Crystal record: Er6Mn22Al (Fm-3m)

The starting structure is that of Mg22La6Al (Fm-3m), with La replaced by Er, and Mg replaced by Mn.

Method
VASP relaxed the atoms and the lattice in PBE, with PBE PAW potentials (Al, Mn_pv, Er_3), a 520 eV cutoff, Gaussian smearing of 0.1 eV and 4×4×4 k-points along the computed cell's own vectors. The spins are collinear and spin–orbit coupling is left out, so no moment has an orbital part. An atom's moment is the part within a sphere round it, so the atoms' moments needn't add up to the cell's. In a test, such moments on V to Ni lay typically 0.2 to 0.4 μB from measured ordered moments.

Computing times, on virtual CPUs of a shared Intel Xeon server
Method | k-points | Work | Runs | Total CPU time
PBE (VASP) | 4×4×4 | 1 cell of 29 atoms, relaxed | 4 | 6.3 h
A total includes any relaxation, mostly from another method's geometry, and further runs for band edges, spin states, other properties or references, whose cells and meshes can differ.

The 4f electrons of Er are frozen in the core, as in Er³⁺, so no computed moment includes theirs. By Hund's rules the free ion has 9 μB, from spin and orbit together, and a crystal's field can lower that. The PBE formation energy is against the pure elements, each relaxed by the same method, and has no fitted corrections. In a test on known compounds, such values lay typically 0.05 eV per atom from measured enthalpies, and over 0.18 in one case of ten. It doesn't show whether the crystal is stable against other compounds.

Structure
The crystal is cubic, Fm-3m (No. 225), with a = 11.975 Å. These and the sites are of the conventional cell, and the computed one has 29 atoms.

Element | Site | Position | Spin moment in PBE, without the 4f electrons of Er (μB)
Al | 4b | 0, 0, 1/2 | −0.05
Mn | 32f | 0.1242, 0.1242, 0.3758 | 1.85
Mn | 32f | 0.1769, 0.1769, 0.1769 | 1.60
Mn | 24d | 0, 1/4, 1/4 | −2.12
Er | 24e | 0, 0, 0.2046 | 0.01

Results
Property | Method and value
Net spin moment of the 29-atom cell, without the 4f electrons of Er | PBE gives 15.36 μB
Formation energy | PBE gives −0.014 eV/atom
Volume | PBE gives 14.80 Å³ per atom

In PBE the state given has antiparallel spins that don't cancel, and no gap or one of under 0.1 eV. Its spins started with sizes of 4 μB on Mn. The crystal was relaxed from a start with parallel spins. No other order was tried, so the true one is left open. The relaxation kept the symmetry of the atoms and their starting spins. Any distortions of under 0.02 Å were then averaged out.